Trigonal NaAlSnPbO6 from first principles

NaAlSnPbO6 was built from NaAlPb2O6 (R3) by replacing 50% of the Pb by Sn in an ordered pattern.

How was it computed?
HSE06: hybrid DFT (our DFT code), gave the structure
r2SCAN: meta-GGA DFT (our DFT code), relaxed for itself
MACE-MPA-0: machine-learned potential, relaxed for itself

Computing times, on virtual CPUs of a shared AMD EPYC server
Method | k-points | One run
HSE06 (our DFT code) | 6×6×6 | 85 s on 2 CPUs
r2SCAN (our DFT code) | 6×6×6 | 45 s on 1 CPU
TASK (VASP) | 6×6×6 | not given
SCAN (VASP) | 6×6×6 | not given
DSH (our DFT code) | 3×3×3 | 35 s on 1 CPU
MACE-MPA-0 | n/a | under 1 s on 1 CPU
One run is the wall time to compute the 10-atom cell from scratch, at fixed geometry with those k-points, plus any analysis of its bands, orbitals and charges, which differs between methods. One run of DSH (our DFT code) leaves out the run for its permittivity.

Spin-orbit coupling is left out of the properties listed below, though the crystal holds Pb.

Where are the atoms?
data_NaAlSnPbO6
_symmetry_space_group_name_H-M 'R3'
_symmetry_Int_Tables_number 146
_cell_length_a 5.277
_cell_length_b 5.277
_cell_length_c 14.487
_cell_angle_alpha 90
_cell_angle_beta 90
_cell_angle_gamma 120
loop_
_atom_site_label
_atom_site_fract_x
_atom_site_fract_y
_atom_site_fract_z
O1 0.0289 0.3357 0.121
O2 0.2997 0.371 0.2717
Na1 0 0 0.995
Al1 0 0 0.5195
Sn1 0 0 0.2098
Pb1 0 0 0.7206

What is known of its stability?
At 0 K, HSE06 finds no imaginary vibration at the zone centre. Its HSE06 energy of mixing from NaAlPb2O6 and NaAlSn2O6 in the R3 structure is −8 meV/atom.

What does the calculation predict?
Property | Method and value
Band gap (eV) | HSE06 gives 2.39, r2SCAN gives 1.36
Formation energy (eV/atom) | HSE06 gives −1.750, r2SCAN gives −1.940, MACE-MPA-0 gives −1.889
Volume per atom (Å³) | HSE06 gives 11.64, r2SCAN gives 11.72, MACE-MPA-0 gives 12.28
Bulk modulus (GPa) | MACE-MPA-0 gives 121

In HSE06 the gap is indirect. The hybrid DSH in our DFT code disagrees on the band gap, giving 3.41 eV. Local-orbital PBEsol in the program SIESTA disagrees on the band gap, giving 0.74 eV.